Relaxed structures: AsS

The crystal structure of AsS was changed from C2/c to Cmc21, rocksalt or wurtzite. The composition was held, and the atoms and the lattice relaxed within each structure's symmetry.

AsS (C2/c), relaxed in rev-vdW-DF2 (Quantum ESPRESSO):
{"group": "C2/c", "cell": {"a": 10.073, "b": 8.738, "c": 9.283, "beta": 103.4}, "sites": [["As", "8f", 0.0162, 0.208, 0.9445], ["As", "8f", 0.1687, 0.4226, 0.862], ["S", "4e", 0, 0.0445, 0.75], ["S", "4e", 0, 0.4137, 0.25], ["S", "8f", 0.1924, 0.3167, 0.6459]]}

AsS (C2/c), relaxed in LDA (SIESTA):
{"group": "C2/c", "cell": {"a": 9.731, "b": 8.354, "c": 9.072, "beta": 103.46}, "sites": [["As", "8f", 0.0219, 0.2083, 0.9507], ["As", "8f", 0.176, 0.4312, 0.864], ["S", "4e", 0, 0.0363, 0.75], ["S", "4e", 0, 0.3973, 0.25], ["S", "8f", 0.1958, 0.3224, 0.6386]]}

AsS (Cmc21), unstable to distortion according to a learned potential, relaxed in rev-vdW-DF2 (Quantum ESPRESSO):
{"group": "Cmc2_1", "cell": {"a": 11.527, "b": 4.677, "c": 9.25}, "sites": [["As", "4a", 0, 0.054, 0.0556], ["As", "8b", 0.1695, 0.4553, 0.957], ["S", "4a", 0, 0.2731, 0.3573], ["S", "8b", 0.1537, 0.2381, 0.6617]]}

AsS (Cmc21), unstable to distortion according to a learned potential, relaxed in LDA (SIESTA):
{"group": "Cmc2_1", "cell": {"a": 11.087, "b": 4.789, "c": 8.847}, "sites": [["As", "4a", 0, 0.0569, 0.052], ["As", "8b", 0.1737, 0.4363, 0.96], ["S", "4a", 0, 0.2817, 0.3475], ["S", "8b", 0.1603, 0.2327, 0.6654]]}

AsS (Fm-3m), unstable to distortion according to a learned potential, relaxed in rev-vdW-DF2 (Quantum ESPRESSO):
{"group": "Fm-3m", "cell": {"a": 5.355}, "sites": [["As", "4a", 0, 0, 0], ["S", "4b", 0, 0, 0.5]]}

AsS (Fm-3m), unstable to distortion according to a learned potential, relaxed in LDA (SIESTA):
{"group": "Fm-3m", "cell": {"a": 5.293}, "sites": [["As", "4a", 0, 0, 0], ["S", "4b", 0, 0, 0.5]]}

AsS (P63mc), unstable to distortion according to a learned potential, relaxed in rev-vdW-DF2 (Quantum ESPRESSO):
{"group": "P6_3mc", "cell": {"a": 4.678, "c": 5.145}, "sites": [["As", "2b", "1/3", "2/3", 0.9628], ["S", "2b", "1/3", "2/3", 0.4132]]}
